Orthorhombic IrAlS from first principles

IrAlS was derived from IrGaS (Pmn21) by replacing Ga by Al.

VASP relaxed the cell in r2SCAN, with PBE PAW potentials (Al, S, Ir), a 450 eV cutoff, Gaussian smearing of 0.02 eV. That geometry also served for the hybrid HSE06 (VASP).

Computing times, on virtual CPUs of a shared Intel Xeon server
Method | k-points | One run
r2SCAN (VASP) | 8×4×4 | 70 s on 1 CPU
MS2 (VASP) | 8×4×4 | 73 s on 1 CPU
HSE06 (VASP) | 5×3×2 | 5.7 min on 1 CPU
DD-PBE0 (VASP) | 5×3×2 | 2.5 min on 1 CPU
One run is the wall time to compute the 6-atom cell from scratch, at fixed geometry with those k-points, plus any analysis of its bands, orbitals and charges, which differs between methods. One run of DD-PBE0 (VASP) leaves out the run for its permittivity.

Spin-orbit coupling is left out of the gap, though the crystal holds Ir. The formation energy's elemental references include the S8 molecule. A mobility here is the drift mobility that phonons alone allow, with no impurities, defects or alloy disorder; a Hall mobility can be 0.6 to 2 times that. It is from the Boltzmann equation at the r2SCAN geometry, with bands fitted to a separate HSE06 run and spin–orbit coupling added. The phonons and couplings are PBEsol's, as the program for them takes no meta-GGA. The phonons are adjusted to match the speeds of sound and zone-centre vibrations of r2SCAN (VASP), and PBEsol's permittivity is lowered by a rule tuned to measured ones. In tests with r2SCAN the mobility was 0.7 to 1.2 times the highest measured one for the purest crystals (Si, Ge, GaAs and InP). Across 33 crystals this ratio was typically 1.3, as it was with PBEsol, and between 0.8 and 5 in four cases out of five. A change of under about 10% can be numerical.

The crystal is orthorhombic (Pmn21). Its primitive cell in POSCAR format:
IrAlS
1.0
2.9213 0 0
0 5.4306 0
0 0 6.1618
S Al Ir
2 2 2
Direct
0 0.4219 0.7421
0.5 0.5781 0.2421
0 0.0824 0.9949
0.5 0.9176 0.4949
0 0.2709 0.3535
0.5 0.7291 0.8535

At 0 K, r2SCAN finds no imaginary vibration at the zone centre.

Property | Method and value
Band gap (eV) | r2SCAN gives 0.76, HSE06 gives 1.25
Formation energy (eV/atom) | r2SCAN gives −0.621
Volume per atom (Å³) | r2SCAN gives 16.29
Electron mobility at 300 K (mean over directions), in cm²/(V s) | r2SCAN gives 97.7

In r2SCAN the gap is indirect; the valence edge is mainly Ir d and S p; the conduction edge is mainly Ir d. The machine-learned potential MACE-MPA-0 disagrees on the formation energy, giving −0.464 eV/atom.